Relaxed structures from a DFT study of Sn on Zn's site in ZnSe (F-43m)

They can include metastable forms and reference structures, such as a clean host or a free molecule. Learned potentials proposed many of the starting structures, and made any amorphous part.

A periodic cell (Se27SnZn26, charge +1, net moment 1 μB), relaxed in HSE06:
54
Lattice="-8.4998 0 8.4998 0 8.4998 8.4998 -8.4998 8.4998 0" pbc="T T T"
Zn -5.61 5.63 0.034
Sn -8.472 8.471 0.027
Zn -2.871 2.891 0.058
Zn -5.663 2.857 2.836
Zn -2.893 0.055 2.905
Zn -0.042 2.902 2.896
Zn -8.464 5.63 2.889
Zn -5.616 8.475 2.884
Se -4.245 4.258 4.255
Se -7.081 7.093 4.261
Se -9.912 9.924 4.267
Zn -5.595 0.055 5.606
Zn -8.44 2.89 5.628
Zn -0.028 5.628 5.62
Zn -2.86 8.466 5.639
Zn -2.83 2.856 5.67
Zn -11.313 5.683 5.685
Zn -5.657 5.681 5.664
Zn -8.496 8.515 5.683
Zn -5.665 11.331 5.685
Se -7.073 4.27 7.091
Se -9.908 7.092 7.092
Se -4.25 7.088 7.094
Se -12.733 9.924 7.088
Se -7.079 9.919 7.093
Se -9.908 12.755 7.093
Zn -5.603 2.903 8.459
Zn -2.88 5.628 8.473
Zn -8.493 5.694 8.506
Zn -11.317 8.515 8.503
Zn -5.673 8.512 8.507
Zn -8.496 11.337 8.504
Se -9.909 4.27 9.926
Se -12.739 7.092 9.918
Se -7.076 7.089 9.924
Se -9.906 9.919 9.92
Se -4.255 9.922 9.926
Se -12.74 12.749 9.944
Se -7.082 12.758 9.916
Se -15.461 10.059 10.038
Se -10.059 15.469 10.066
Zn -11.336 5.681 11.343
Zn -5.669 5.685 11.331
Zn -8.492 8.512 11.326
Zn -11.314 11.331 11.335
Se -9.905 7.089 12.748
Se -7.073 9.922 12.743
Se -12.734 9.927 12.765
Se -15.557 12.749 12.759
Se -9.919 12.745 12.765
Se -12.74 15.562 12.759
Se -15.433 15.47 15.44
Se -9.997 10.026 15.502
Se -12.734 12.745 15.578

A periodic cell (Se27SnZn26), relaxed in HSE06:
54
Lattice="-8.4998 0 8.4998 0 8.4998 8.4998 -8.4998 8.4998 0" pbc="T T T"
Zn -2.739 2.752 0.015
Sn -8.123 8.051 0.374
Zn -5.714 2.937 2.787
Zn -2.968 0.097 2.911
Zn -0.054 2.923 2.872
Se -4.273 4.303 4.226
Se -7.122 7.135 4.207
Se -9.949 9.96 4.253
Zn -5.587 0.1 5.536
Zn -5.701 5.73 5.625
Zn -2.843 2.914 5.655
Zn -11.324 5.656 5.675
Zn -8.525 8.542 5.658
Zn -8.485 2.756 5.757
Se -7.089 4.29 7.063
Se -9.924 7.105 7.076
Se -4.276 7.099 7.077
Se -7.101 9.934 7.086
Se -12.744 9.962 7.052
Se -9.923 12.812 7.079
Zn -5.625 2.929 8.443
Zn -2.927 5.645 8.489
Zn -8.505 5.7 8.494
Zn -11.341 8.542 8.478
Zn -5.685 8.521 8.502
Zn -8.515 11.376 8.486
Se -9.935 4.288 9.911
Se -12.79 7.132 9.879
Se -7.08 7.086 9.921
Se -9.913 9.935 9.901
Se -4.298 9.968 9.913
Se -12.746 12.723 9.945
Se -7.127 12.85 9.872
Se -15.433 10.181 10.061
Se -10.268 15.434 10.165
Zn -11.371 5.729 11.3
Zn -5.671 5.662 11.332
Zn -8.498 8.521 11.316
Zn -14.123 8.581 11.375
Zn -11.319 11.33 11.362
Zn -8.585 14.15 11.396
Se -9.92 7.097 12.726
Se -7.085 9.967 12.704
Se -12.666 9.894 12.833
Se -15.558 12.72 12.755
Se -9.896 12.668 12.84
Se -12.748 15.551 12.753
Zn -8.51 5.645 14.079
Zn -14.139 11.328 14.181
Zn -11.24 8.501 14.258
Se -15.328 15.433 15.235
Se -12.657 12.664 15.602
Se -9.736 9.744 15.76
Zn -14.098 14.144 16.916

A periodic cell (Se27SnZn26, charge -2), relaxed in HSE06:
54
Lattice="-8.4998 0 8.4998 0 8.4998 8.4998 -8.4998 8.4998 0" pbc="T T T"
Zn -6.104 6.284 0.259
Zn -5.664 2.878 2.785
Zn -2.867 0.139 2.865
Se -4.244 4.267 4.24
Se -7.09 7.101 4.221
Se -9.878 9.965 4.235
Zn -5.55 0.057 5.558
Zn -5.655 5.726 5.65
Zn -8.494 2.797 5.72
Zn -2.798 2.867 5.655
Zn -8.501 8.522 5.663
Zn -0.249 6.231 6.074
Se -7.061 4.278 7.066
Se -9.919 7.071 7.054
Se -4.223 7.097 7.089
Se -12.727 9.948 7.062
Se -7.066 9.931 7.066
Se -9.93 12.758 7.102
Sn -8.383 16.019 8.334
Zn -5.723 2.802 8.511
Zn -8.501 5.687 8.503
Zn -11.317 8.513 8.469
Zn -5.665 8.52 8.498
Zn -8.486 11.351 8.482
Zn -11.414 14.094 8.531
Se -15.657 9.849 9.796
Se -9.893 4.232 9.899
Se -7.047 7.067 9.924
Se -9.893 9.918 9.9
Se -4.238 9.965 9.878
Se -12.805 12.668 9.936
Se -7.105 12.775 9.914
Se -12.696 7.145 9.96
Se -10.185 15.42 10.178
Zn -11.306 5.644 11.296
Zn -8.466 8.508 11.318
Zn -14.195 8.596 11.282
Zn -16.879 11.328 11.253
Zn -11.34 11.3 11.346
Zn -14.197 14.097 11.416
Zn -8.533 14.1 11.404
Se -9.958 7.135 12.69
Se -7.053 9.943 12.723
Se -15.657 12.709 12.734
Se -12.641 15.56 12.653
Se -12.759 9.908 12.772
Se -9.921 12.665 12.807
Zn -14.131 11.449 14.138
Zn -11.273 8.582 14.198
Zn -11.403 14.091 14.201
Se -14.827 14.981 14.839
Se -9.779 9.836 15.663
Se -12.713 12.696 15.657
Zn -11.24 11.319 16.89

A periodic cell (Se27SnZn26, charge -1, net moment 1 μB), relaxed in HSE06:
54
Lattice="-8.4998 0 8.4998 0 8.4998 8.4998 -8.4998 8.4998 0" pbc="T T T"
Zn -5.692 2.929 2.797
Zn -2.95 0.186 2.94
Zn -8.546 5.683 2.896
Se -4.246 4.305 4.241
Se -7.092 7.113 4.245
Se -9.906 10.001 4.269
Zn -5.538 0.193 5.532
Zn -2.802 2.937 5.688
Zn -5.676 5.718 5.668
Zn -8.513 8.533 5.656
Zn -8.543 2.799 5.754
Se -7.082 4.27 7.074
Se -9.917 7.094 7.067
Se -4.248 7.113 7.086
Se -7.083 9.93 7.078
Se -12.715 9.998 7.09
Se -9.891 12.839 7.113
Zn -11.226 2.789 8.445
Zn -5.743 2.818 8.526
Zn -14.095 5.673 8.462
Zn -8.499 5.687 8.494
Zn -2.911 5.681 8.543
Zn -11.327 8.527 8.479
Zn -5.662 8.532 8.507
Zn -8.497 11.362 8.489
Sn -8.386 16.018 8.518
Se -15.666 9.84 9.808
Se -9.912 4.26 9.908
Se -12.743 7.111 9.9
Se -7.072 7.092 9.915
Se -9.907 9.935 9.907
Se -4.27 10.002 9.896
Se -12.798 12.686 9.92
Se -7.115 12.826 9.888
Se -10.349 15.398 10.336
Zn -8.46 2.803 11.239
Zn -11.315 5.712 11.311
Zn -8.483 8.525 11.325
Zn -14.222 8.55 11.266
Zn -14.16 14.163 11.343
Zn -11.351 11.326 11.354
Se -9.903 7.108 12.744
Se -7.096 9.999 12.715
Se -15.58 12.677 12.689
Se -12.736 15.593 12.733
Se -12.74 9.857 12.752
Se -9.911 12.683 12.798
Zn -8.463 5.677 14.094
Zn -14.136 11.332 14.139
Zn -11.255 8.553 14.233
Zn -11.344 14.16 14.15
Se -15.064 15.315 15.061
Se -12.681 12.674 15.582
Se -9.782 9.804 15.697

A periodic cell (Se27SnZn26, charge +2), relaxed in DD-RSH-CAM:
54
Lattice="-8.4998 0 8.4998 0 8.4998 8.4998 -8.4998 8.4998 0" pbc="T T T"
Zn -2.903 2.904 0.067
Zn -5.615 5.616 0.073
Zn -5.659 2.831 2.841
Zn -2.838 5.654 2.839
Zn -2.884 0.071 2.888
Zn -0.066 2.899 2.899
Zn -8.421 5.612 2.888
Zn -5.602 8.426 2.899
Se -4.246 4.236 4.252
Se -7.082 7.081 4.272
Se -9.904 9.906 4.267
Zn -5.611 0.07 5.611
Zn -8.434 2.904 5.596
Zn -0.073 5.617 5.616
Zn -2.902 8.427 5.598
Zn -2.838 2.831 5.664
Zn -11.319 5.696 5.68
Zn -5.658 5.651 5.663
Zn -8.497 8.501 5.692
Zn -5.69 11.325 5.686
Se -7.09 4.257 7.093
Se -9.91 7.085 7.089
Se -4.266 7.082 7.087
Se -12.737 9.904 7.096
Se -7.085 9.91 7.088
Se -9.91 12.725 7.088
Zn -5.599 2.901 8.436
Zn -2.882 5.616 8.428
Sn -8.506 0.032 8.498
Zn -8.499 5.694 8.5
Zn -11.309 8.5 8.502
Zn -5.69 8.502 8.498
Zn -8.499 11.311 8.5
Se -9.908 4.257 9.91
Se -12.731 7.082 9.916
Se -7.086 7.086 9.911
Se -9.912 9.909 9.913
Se -4.262 9.905 9.908
Se -7.083 12.724 9.914
Se -12.743 12.76 9.938
Se -9.937 15.542 9.948
Se -15.528 9.95 9.97
Zn -5.682 5.694 11.318
Zn -8.501 8.501 11.307
Zn -11.314 11.325 11.31
Se -9.914 7.083 12.732
Se -12.75 9.946 12.749
Se -7.092 9.905 12.736
Se -9.941 12.759 12.743
Se -12.747 15.57 12.747
Se -15.564 12.757 12.756
Se -9.974 9.962 15.522
Se -12.755 12.758 15.56
Se -15.557 15.549 15.562

A periodic cell (Se27SnZn26, charge +1, net moment 1 μB), relaxed in DD-RSH-CAM:
54
Lattice="-8.4998 0 8.4998 0 8.4998 8.4998 -8.4998 8.4998 0" pbc="T T T"
Zn -5.61 5.63 0.033
Sn -8.469 8.463 0.031
Zn -2.87 2.889 0.058
Zn -5.664 2.857 2.835
Zn -2.895 0.056 2.906
Zn -0.042 2.902 2.896
Zn -8.465 5.631 2.889
Zn -5.617 8.476 2.883
Se -4.246 4.258 4.254
Se -7.082 7.095 4.26
Se -9.911 9.924 4.268
Zn -5.594 0.056 5.604
Zn -8.44 2.888 5.63
Zn -0.028 5.628 5.62
Zn -2.858 8.466 5.641
Zn -2.829 2.856 5.671
Zn -11.313 5.681 5.686
Zn -5.657 5.682 5.664
Zn -8.496 8.514 5.684
Zn -5.665 11.33 5.685
Se -7.074 4.272 7.092
Se -9.908 7.093 7.092
Se -4.251 7.09 7.095
Se -12.733 9.924 7.088
Se -7.08 9.92 7.093
Se -9.907 12.756 7.093
Zn -5.603 2.903 8.459
Zn -2.88 5.627 8.473
Zn -8.493 5.694 8.507
Zn -11.316 8.514 8.503
Zn -5.673 8.511 8.507
Zn -8.496 11.335 8.504
Se -9.908 4.272 9.925
Se -12.74 7.095 9.917
Se -7.076 7.09 9.924
Se -9.907 9.92 9.919
Se -4.256 9.922 9.924
Se -12.74 12.75 9.946
Se -7.084 12.76 9.915
Se -15.469 10.055 10.029
Se -10.058 15.477 10.063
Zn -11.336 5.681 11.342
Zn -5.67 5.684 11.331
Zn -8.493 8.511 11.325
Zn -11.314 11.33 11.335
Se -9.905 7.09 12.748
Se -7.075 9.922 12.742
Se -12.734 9.928 12.765
Se -15.555 12.75 12.759
Se -9.921 12.745 12.766
Se -12.74 15.559 12.759
Se -15.436 15.477 15.441
Se -9.985 10.017 15.513
Se -12.733 12.745 15.577

A periodic cell (Se27SnZn26), relaxed in DD-RSH-CAM:
54
Lattice="-8.4998 0 8.4998 0 8.4998 8.4998 -8.4998 8.4998 0" pbc="T T T"
Zn -2.724 2.736 0.016
Sn -8.083 8.001 0.417
Zn -5.722 2.951 2.779
Zn -2.979 0.11 2.916
Zn -0.061 2.929 2.872
Se -4.274 4.304 4.225
Se -7.13 7.141 4.197
Se -9.949 9.963 4.256
Zn -5.582 0.113 5.523
Zn -5.707 5.734 5.614
Zn -2.84 2.918 5.658
Zn -11.325 5.654 5.675
Zn -8.524 8.54 5.659
Zn -8.484 2.738 5.773
Zn -2.727 8.494 5.772
Se -7.092 4.297 7.056
Se -9.925 7.105 7.075
Se -4.285 7.102 7.072
Se -7.102 9.937 7.085
Se -12.741 9.965 7.052
Se -9.92 12.819 7.081
Zn -5.624 2.935 8.436
Zn -2.936 5.644 8.484
Zn -8.505 5.701 8.495
Zn -11.34 8.54 8.477
Zn -5.688 8.521 8.502
Zn -8.515 11.375 8.486
Se -9.941 4.295 9.908
Se -12.8 7.138 9.871
Se -7.078 7.084 9.922
Se -9.915 9.937 9.9
Se -4.307 9.978 9.909
Se -7.136 12.864 9.863
Se -12.746 12.72 9.95
Se -15.44 10.19 10.053
Se -10.284 15.444 10.164
Zn -11.382 5.732 11.294
Zn -5.671 5.661 11.333
Zn -8.497 8.521 11.313
Zn -14.121 8.587 11.377
Zn -11.317 11.328 11.365
Zn -8.597 14.148 11.396
Se -9.925 7.1 12.717
Se -7.089 9.977 12.694
Se -12.656 9.891 12.843
Se -15.552 12.718 12.756
Se -12.748 15.546 12.753
Se -9.894 12.658 12.851
Zn -8.514 5.645 14.07
Zn -14.135 11.326 14.182
Se -15.331 15.445 15.219
Se -12.646 12.655 15.604
Se -9.694 9.698 15.803
Zn -14.099 14.144 16.903

A periodic cell (Se27SnZn26, charge -1, net moment 1 μB), relaxed in DD-RSH-CAM:
54
Lattice="-8.4998 0 8.4998 0 8.4998 8.4998 -8.4998 8.4998 0" pbc="T T T"
Zn -5.697 2.938 2.793
Zn -2.95 0.206 2.941
Zn -8.546 5.677 2.895
Se -4.248 4.302 4.243
Se -7.096 7.114 4.242
Se -9.901 10.008 4.279
Zn -5.533 0.206 5.53
Zn -2.795 2.947 5.694
Zn -5.672 5.722 5.663
Zn -8.514 8.529 5.66
Zn -8.538 2.792 5.762
Se -7.078 4.279 7.069
Se -9.924 7.091 7.064
Se -4.247 7.112 7.09
Se -7.083 9.935 7.078
Se -12.707 10.007 7.089
Se -9.882 12.845 7.118
Zn -11.216 2.782 8.451
Zn -5.752 2.81 8.521
Zn -14.093 5.672 8.461
Zn -8.497 5.691 8.492
Zn -2.906 5.679 8.546
Zn -11.327 8.526 8.476
Zn -5.666 8.528 8.507
Zn -8.5 11.355 8.491
Sn -8.395 15.972 8.514
Se -15.683 9.817 9.792
Se -9.914 4.274 9.909
Se -12.739 7.111 9.898
Se -7.068 7.09 9.92
Se -9.911 9.933 9.909
Se -4.283 10.009 9.892
Se -12.81 12.682 9.919
Se -7.118 12.831 9.878
Se -10.352 15.408 10.345
Zn -8.465 2.798 11.228
Zn -11.32 5.714 11.317
Zn -14.222 8.546 11.263
Zn -8.48 8.524 11.324
Zn -14.156 14.164 11.35
Zn -11.352 11.33 11.353
Se -9.899 7.11 12.741
Se -7.094 10.005 12.708
Se -15.584 12.671 12.68
Se -12.734 15.606 12.729
Se -12.739 9.863 12.751
Se -9.914 12.678 12.81
Zn -8.461 5.679 14.095
Zn -14.136 11.336 14.138
Zn -11.353 14.163 14.146
Zn -11.253 8.549 14.234
Se -15.061 15.328 15.06
Se -12.671 12.667 15.585
Se -9.768 9.782 15.711

A periodic cell (Se27SnZn26, charge -2), relaxed in DD-RSH-CAM:
54
Lattice="-8.4998 0 8.4998 0 8.4998 8.4998 -8.4998 8.4998 0" pbc="T T T"
Zn -6.079 6.256 0.252
Zn -5.665 2.878 2.785
Zn -2.865 0.152 2.862
Se -4.246 4.266 4.241
Se -7.088 7.102 4.215
Se -9.875 9.971 4.237
Zn -5.542 0.065 5.55
Zn -5.652 5.73 5.647
Zn -8.493 2.796 5.726
Zn -2.799 2.866 5.655
Zn -8.5 8.518 5.658
Zn -0.241 6.2 6.047
Se -7.059 4.287 7.063
Se -9.918 7.071 7.051
Se -4.218 7.099 7.087
Se -7.064 9.924 7.063
Se -12.726 9.952 7.068
Se -9.929 12.752 7.103
Sn -8.385 16.003 8.332
Zn -5.729 2.802 8.512
Zn -8.5 5.688 8.502
Zn -11.314 8.512 8.467
Zn -5.661 8.516 8.496
Zn -8.481 11.345 8.477
Zn -11.41 14.095 8.531
Se -15.673 9.837 9.781
Se -9.894 4.235 9.9
Se -7.043 7.067 9.924
Se -9.892 9.921 9.899
Se -4.242 9.971 9.875
Se -12.813 12.671 9.942
Se -7.106 12.77 9.911
Se -12.688 7.149 9.964
Se -10.187 15.429 10.179
Zn -16.883 11.324 11.249
Zn -11.308 5.638 11.298
Zn -8.464 8.507 11.314
Zn -14.198 8.599 11.278
Zn -11.341 11.3 11.347
Zn -14.204 14.101 11.429
Zn -8.533 14.101 11.402
Se -12.634 15.563 12.647
Se -9.962 7.138 12.681
Se -7.057 9.947 12.721
Se -15.681 12.719 12.744
Se -12.766 9.918 12.781
Se -9.927 12.668 12.815
Zn -14.142 11.463 14.15
Zn -11.266 8.582 14.202
Zn -11.415 14.094 14.209
Se -14.822 14.988 14.833
Se -9.762 9.823 15.679
Se -12.723 12.706 15.682
Zn -11.236 11.314 16.894
